Magnetic moments of Cr4Mn4Ge7 (I4/mmm)

The starting structure is that of Nb4Ni4Si7 (I4/mmm), with Ni replaced by Mn, Si replaced by Ge, and Nb replaced by Cr.

Method
VASP relaxed the atoms and the lattice in PBE, with PBE PAW potentials (Cr_pv, Mn_pv, Ge_d), a 520 eV cutoff, Gaussian smearing of 0.1 eV and 6×6×6 k-points along the computed cell's own vectors. The spins are collinear and spin–orbit coupling is left out, so no moment has an orbital part. An atom's moment is the part within a sphere round it, so the atoms' moments needn't add up to the cell's. In a test, such moments on V to Ni lay typically 0.2 to 0.4 μB from measured ordered moments.

Computing times, on virtual CPUs of a shared server
Method | k-points | Work | Runs | Total CPU time
PBE (VASP) | 6×6×6 | 1 cell of 30 atoms, relaxed | 3 | 14 h
A total includes any relaxation, mostly from another method's geometry, and further runs for band edges, spin states, other properties or references, whose cells and meshes can differ.

The PBE formation energy is against the pure elements, each relaxed by the same method, and has no fitted corrections. In a test on known compounds, such values lay typically 0.05 eV per atom from measured enthalpies, and over 0.18 in one case of ten.

Structure
The crystal is tetragonal, I4/mmm (No. 139), with a = 12.949 Å, c = 5.066 Å. These and the sites are of the conventional cell, and the computed one has 30 atoms.

Element | Site | Position | Spin moment in PBE (μB)
Cr | 8h | 0.1270, 0.1270, 0 | 2.28
Cr | 8j | 0, 0.1795, 1/2 | 2.35
Mn | 16k | 0.1558, 0.3442, 1/4 | 2.19
Ge | 8j | 0.1018, 1/2, 0 | −0.11
Ge | 4e | 0, 0, 0.2493 | −0.14
Ge | 8h | 0.3117, 0.3117, 0 | −0.14
Ge | 8i | 0, 0.2730, 0 | −0.14

Results
Property | Method and value
Net spin moment of the 30-atom cell | PBE gives 34.67 μB
Formation energy | PBE gives 0.058 eV/atom
Volume | PBE gives 14.16 Å³ per atom

In PBE the state given has parallel spins, and no gap or one of under 0.1 eV. Its spins started with sizes of 3 μB on Cr and 4 μB on Mn. The crystal was relaxed from a start with parallel spins. No other order was tried, so the true one is left open. The relaxation kept the symmetry of the atoms and their starting spins. Any distortions of under 0.02 Å were then averaged out.

As the formation energy is positive, the crystal is unstable against its elements in this method.